Relaxed structures: SnO

Shear strain was applied to SnO between [100] and [010]. The strain is the decrease of the right angle between them, in hundredths of a radian. Only the atoms relaxed in the strained cells.

SnO (Pmn21), +0.75% shear strain between [100] and [010], relaxed in r2SCAN+rVV10 (our DFT code) (doubtful):
{"group": "P2_1", "cell": {"a": 3.303, "b": 4.001, "c": 5.757, "beta": 90.43}, "sites": [["O", "2a", 0.2488, 0.2804, 0.8936], ["Sn", "2a", 0.2527, 0.4959, 0.2295]]}

SnO (Pmn21), +0.75% shear strain between [100] and [010], relaxed in rVV10 (VASP):
{"group": "P2_1", "cell": {"a": 3.415, "b": 3.899, "c": 5.888, "beta": 90.43}, "sites": [["O", "2a", 0.2487, 0.2933, 0.883], ["Sn", "2a", 0.2527, 0.483, 0.2298]]}

SnO (Pmn21), +0.75% shear strain between [100] and [010], relaxed in LDA (our DFT code):
{"group": "P2_1", "cell": {"a": 3.293, "b": 3.705, "c": 5.68, "beta": 90.43}, "sites": [["O", "2a", 0.2487, 0.2979, 0.8821], ["Sn", "2a", 0.2527, 0.4784, 0.2358]]}

SnO (Pmn21), +1.5% shear strain between [100] and [010], relaxed in r2SCAN+rVV10 (our DFT code) (doubtful):
{"group": "P2_1", "cell": {"a": 3.303, "b": 4.001, "c": 5.757, "beta": 90.86}, "sites": [["O", "2a", 0.2477, 0.2804, 0.8935], ["Sn", "2a", 0.2554, 0.4959, 0.2295]]}

SnO (Pmn21), +1.5% shear strain between [100] and [010], relaxed in rVV10 (VASP):
{"group": "P2_1", "cell": {"a": 3.415, "b": 3.899, "c": 5.888, "beta": 90.86}, "sites": [["O", "2a", 0.2473, 0.2934, 0.8829], ["Sn", "2a", 0.2554, 0.4829, 0.2298]]}

SnO (Pmn21), +1.5% shear strain between [100] and [010], relaxed in LDA (our DFT code):
{"group": "P2_1", "cell": {"a": 3.293, "b": 3.705, "c": 5.68, "beta": 90.86}, "sites": [["O", "2a", 0.2474, 0.298, 0.882], ["Sn", "2a", 0.2555, 0.4783, 0.2358]]}

SnO (Pmn21), +2.25% shear strain between [100] and [010], relaxed in r2SCAN+rVV10 (our DFT code) (doubtful):
{"group": "P2_1", "cell": {"a": 3.303, "b": 4.001, "c": 5.757, "beta": 91.29}, "sites": [["O", "2a", 0.2465, 0.2805, 0.8934], ["Sn", "2a", 0.2581, 0.4958, 0.2295]]}

SnO (Pmn21), +2.25% shear strain between [100] and [010], relaxed in rVV10 (VASP):
{"group": "P2_1", "cell": {"a": 3.415, "b": 3.899, "c": 5.888, "beta": 91.29}, "sites": [["O", "2a", 0.2459, 0.2934, 0.8829], ["Sn", "2a", 0.2582, 0.4829, 0.2298]]}

SnO (Pmn21), +2.25% shear strain between [100] and [010], relaxed in LDA (our DFT code):
{"group": "P2_1", "cell": {"a": 3.293, "b": 3.705, "c": 5.68, "beta": 91.29}, "sites": [["O", "2a", 0.2461, 0.2981, 0.8819], ["Sn", "2a", 0.2582, 0.4782, 0.2358]]}
